Relaxed structures: Hg2Zn2S3Se

In Hg2Zn2S3Se, one S atom in 12 (site 2 of 3) was replaced by Cl, As or Te. All runs used one cell of 32 atoms, in which the atoms and the lattice relaxed.

Cl substituting for S (site 2 of 3) in Hg2Zn2S3Se (Pm), 1 in 12, relaxed in r2SCAN:
32
Lattice="-4.7027 0 -6.7185 7.0435 8.1627 0.0074 7.0435 -8.1627 0.0074" pbc="T T T"
Se 1.151 -6.119 -6.03
S 4.672 -4.054 -5.986
Se 1.173 -2.044 -6.003
Cl -2.386 0 -6.04
S 4.674 0 -6.015
Se 1.173 2.044 -6.003
S 4.672 4.054 -5.986
Se 1.151 6.119 -6.03
Hg 4.721 -4.042 -3.391
Hg 1.16 -2.131 -3.372
Hg 8.193 -1.995 -3.394
Hg 4.704 0 -3.422
Hg 8.193 1.995 -3.394
Hg 1.16 2.131 -3.372
Hg 4.721 4.042 -3.391
Hg 11.755 0 -2.701
S 7.046 -4.042 -2.352
S 3.506 -2.023 -2.378
S 0.117 0 -2.37
S 7.028 0 -2.354
S 3.506 2.023 -2.378
S 7.046 4.042 -2.352
S 10.521 -2.114 -2.342
S 10.521 2.114 -2.342
Zn 3.57 -2.296 -0.113
Zn -0.011 0 -0.066
Zn 3.57 2.296 -0.113
Zn 7.112 -4.083 -0.037
Zn 10.453 -2.04 -0.009
Zn 7.114 0 -0.042
Zn 10.453 2.04 -0.009
Zn 7.112 4.083 -0.037

Cl substituting for S (site 2 of 3) in Hg2Zn2S3Se (Pm), 1 in 12, relaxed in PBEsol:
32
Lattice="-4.6734 0 -6.6557 7.0002 8.0995 0.007 7.0002 -8.0995 0.007" pbc="T T T"
Se 1.146 -6.069 -5.966
Cl -2.355 0 -5.998
S 4.651 0 -5.957
Se 1.146 6.069 -5.966
S 4.645 -4.025 -5.928
Se 1.164 -2.025 -5.949
Se 1.164 2.025 -5.949
S 4.645 4.025 -5.928
Hg 4.691 -4.012 -3.363
Hg 4.679 0 -3.395
Hg 4.691 4.012 -3.363
Hg 1.157 -2.109 -3.337
Hg 8.141 -1.984 -3.346
Hg 8.141 1.984 -3.346
Hg 1.157 2.109 -3.337
Hg 11.676 0 -2.68
S 3.485 -2.006 -2.369
S 0.11 0 -2.358
S 3.485 2.006 -2.369
S 6.999 -4.015 -2.338
S 10.457 -2.102 -2.327
S 6.982 0 -2.34
S 10.457 2.102 -2.327
S 6.999 4.015 -2.338
Zn 3.534 -2.253 -0.106
Zn -0.013 0 -0.063
Zn 3.534 2.253 -0.106
Zn 7.07 -4.049 -0.032
Zn 10.396 -2.026 -0.004
Zn 7.077 0 -0.036
Zn 10.396 2.026 -0.004
Zn 7.07 4.049 -0.032

As substituting for S (site 2 of 3) in Hg2Zn2S3Se (Pm), 1 in 12, relaxed in r2SCAN:
32
Lattice="-4.6264 0 -6.6189 7.0053 8.087 -0.0464 7.0053 -8.087 -0.0464" pbc="T T T"
Zn 5.785 -2.01 -6.658
Zn 9.357 0 -6.686
Zn 5.785 2.01 -6.658
As -2.262 0 -6.053
S 4.723 -4.031 -5.977
S 4.723 4.031 -5.977
Se 1.173 -6.047 -5.906
Se 1.232 -2.04 -5.942
S 4.704 0 -5.932
Se 1.232 2.04 -5.942
Se 1.173 6.047 -5.906
Hg -2.364 0 -3.544
Hg 4.686 -4.141 -3.434
Hg 4.677 0 -3.351
Hg 4.686 4.141 -3.434
Hg 1.198 -1.971 -3.316
Hg 8.21 -2.048 -3.327
Hg 1.198 1.971 -3.316
Hg 8.21 2.048 -3.327
S 7.018 -4.075 -2.377
S 3.561 -2.083 -2.414
S 10.545 -1.979 -2.354
S 7.028 0 -2.372
S 10.545 1.979 -2.354
S 3.561 2.083 -2.414
S 7.018 4.075 -2.377
S -0.043 0 -2.31
Zn 7.084 -4.061 -0.063
Zn 3.462 -2.067 -0.082
Zn 7.072 0 -0.056
Zn 3.462 2.067 -0.082
Zn 7.084 4.061 -0.063

As substituting for S (site 2 of 3) in Hg2Zn2S3Se (Pm), 1 in 12, relaxed in PBEsol:
32
Lattice="-4.5974 0 -6.5539 6.9621 8.0368 -0.0464 6.9621 -8.0368 -0.0464" pbc="T T T"
Zn 5.743 -2 -6.593
Zn 9.301 0 -6.62
Zn 5.743 2 -6.593
As -2.247 0 -5.99
Se 1.162 -6.008 -5.856
S 4.695 -4.008 -5.914
Se 1.224 -2.028 -5.885
S 4.675 0 -5.875
Se 1.224 2.028 -5.885
S 4.695 4.008 -5.914
Se 1.162 6.008 -5.856
Hg -2.349 0 -3.483
Hg 4.66 -4.103 -3.389
Hg 4.66 4.103 -3.389
Hg 1.191 -1.96 -3.276
Hg 8.158 -2.032 -3.295
Hg 4.649 0 -3.32
Hg 1.191 1.96 -3.276
Hg 8.158 2.032 -3.295
S 6.978 -4.048 -2.365
S 3.539 -2.065 -2.397
S 6.985 0 -2.361
S 3.539 2.065 -2.397
S 6.978 4.048 -2.365
S 10.479 -1.971 -2.344
S -0.04 0 -2.299
S 10.479 1.971 -2.344
Zn 7.044 -4.036 -0.06
Zn 3.442 -2.059 -0.075
Zn 7.028 0 -0.055
Zn 3.442 2.059 -0.075
Zn 7.044 4.036 -0.06

As substituting for S (site 2 of 3) in Hg2Zn2S3Se (Pm), 1 in 12, relaxed in HSE06:
32
Lattice="-4.6394 0 -6.5961 7.0505 8.1346 -0.0641 7.0505 -8.1346 -0.0641" pbc="T T T"
Zn 5.831 -2.022 -6.67
Zn 9.406 0 -6.687
Zn 5.831 2.022 -6.67
S 4.764 -4.05 -5.966
As -2.25 0 -6.004
S 4.764 4.05 -5.966
Se 1.191 -6.078 -5.904
Se 1.253 -2.05 -5.933
S 4.748 0 -5.933
Se 1.253 2.05 -5.933
Se 1.191 6.078 -5.904
Hg -2.351 0 -3.457
Hg 4.724 -4.139 -3.414
Hg 4.72 0 -3.354
Hg 4.724 4.139 -3.414
Hg 1.221 -2.016 -3.313
Hg 8.265 -2.049 -3.342
Hg 1.221 2.016 -3.313
Hg 8.265 2.049 -3.342
S 7.073 -4.09 -2.416
S 3.587 -2.08 -2.432
S 10.614 -2.005 -2.409
S 7.08 0 -2.411
S 10.614 2.005 -2.409
S 3.587 2.08 -2.432
S 7.073 4.09 -2.416
S 0.011 0 -2.324
Zn 7.129 -4.082 -0.084
Zn 3.483 -2.09 -0.085
Zn 7.114 0 -0.078
Zn 3.483 2.09 -0.085
Zn 7.129 4.082 -0.084

Te substituting for S (site 2 of 3) in Hg2Zn2S3Se (Pm), 1 in 12, relaxed in r2SCAN:
32
Lattice="-4.7016 0 -6.685 7.0467 8.1425 0.004 7.0467 -8.1425 0.004" pbc="T T T"
Zn 5.747 -2.022 -6.652
Zn 5.747 2.022 -6.652
Se 1.103 -6.079 -5.962
S 4.701 -4.053 -5.968
Se 1.241 -2.068 -5.967
Te -2.323 0 -5.982
Se 1.241 2.068 -5.967
S 4.701 4.053 -5.968
Se 1.103 6.079 -5.962
S 4.682 0 -5.926
Hg 4.719 -4.149 -3.413
Hg 4.719 4.149 -3.413
Hg 1.177 -2.019 -3.329
Hg 8.207 -2.038 -3.337
Hg 4.688 0 -3.324
Hg 1.177 2.019 -3.329
Hg 8.207 2.038 -3.337
Hg 11.675 0 -3.24
S 3.563 -2.093 -2.409
S -0.023 0 -2.358
S 3.563 2.093 -2.409
S 7.045 -4.091 -2.348
S 10.527 -2.06 -2.286
S 7.048 0 -2.338
S 10.527 2.06 -2.286
S 7.045 4.091 -2.348
Zn 3.594 -2.222 -0.093
Zn 3.594 2.222 -0.093
Zn 7.138 -4.102 -0.03
Zn 7.132 0 -0.021
Zn 13.958 0 -0.047
Zn 7.138 4.102 -0.03

Te substituting for S (site 2 of 3) in Hg2Zn2S3Se (Pm), 1 in 12, relaxed in PBEsol:
32
Lattice="-4.6729 0 -6.6235 7.0023 8.0904 0.0049 7.0023 -8.0904 0.0049" pbc="T T T"
Zn 5.709 -2.011 -6.589
Zn 5.709 2.011 -6.589
Se 1.095 -6.039 -5.908
S 4.672 -4.028 -5.908
Se 1.232 -2.055 -5.912
Te -2.309 0 -5.93
S 4.652 0 -5.871
Se 1.232 2.055 -5.912
S 4.672 4.028 -5.908
Se 1.095 6.039 -5.908
Hg 4.684 -4.114 -3.371
Hg 4.684 4.114 -3.371
Hg 1.169 -2.01 -3.29
Hg 8.156 -2.024 -3.296
Hg 4.659 0 -3.298
Hg 1.169 2.01 -3.29
Hg 8.156 2.024 -3.296
Hg 11.61 0 -3.198
S 3.538 -2.074 -2.393
S 3.538 2.074 -2.393
S 6.998 -4.063 -2.335
S 10.462 -2.046 -2.275
S -0.019 0 -2.344
S 7 0 -2.326
S 10.462 2.046 -2.275
S 6.998 4.063 -2.335
Zn 3.57 -2.208 -0.088
Zn 3.57 2.208 -0.088
Zn 7.097 -4.076 -0.027
Zn 7.086 0 -0.019
Zn 13.87 0 -0.041
Zn 7.097 4.076 -0.027

Te substituting for S (site 2 of 3) in Hg2Zn2S3Se (Pm), 1 in 12, relaxed in HSE06:
32
Lattice="-4.7212 0 -6.6811 7.081 8.177 0.0006 7.081 -8.177 0.0006" pbc="T T T"
Zn 5.781 -2.034 -6.658
Zn 5.781 2.034 -6.658
Se 1.111 -6.105 -5.951
S 4.724 -4.07 -5.954
Se 1.244 -2.076 -5.96
Te -2.337 0 -5.969
Se 1.244 2.076 -5.96
S 4.724 4.07 -5.954
Se 1.111 6.105 -5.951
S 4.705 0 -5.924
Hg 4.74 -4.15 -3.39
Hg 4.74 4.15 -3.39
Hg 1.185 -2.034 -3.321
Hg 8.255 -2.046 -3.326
Hg 4.719 0 -3.326
Hg 1.185 2.034 -3.321
Hg 8.255 2.046 -3.326
Hg 11.753 0 -3.231
S 7.082 -4.106 -2.373
S 3.576 -2.091 -2.427
S -0.01 0 -2.376
S 7.082 0 -2.367
S 3.576 2.091 -2.427
S 7.082 4.106 -2.373
S 10.586 -2.067 -2.316
S 10.586 2.067 -2.316
Zn 3.604 -2.228 -0.091
Zn 14.025 0 -0.054
Zn 3.604 2.228 -0.091
Zn 7.17 -4.117 -0.034
Zn 7.16 0 -0.028
Zn 7.17 4.117 -0.034
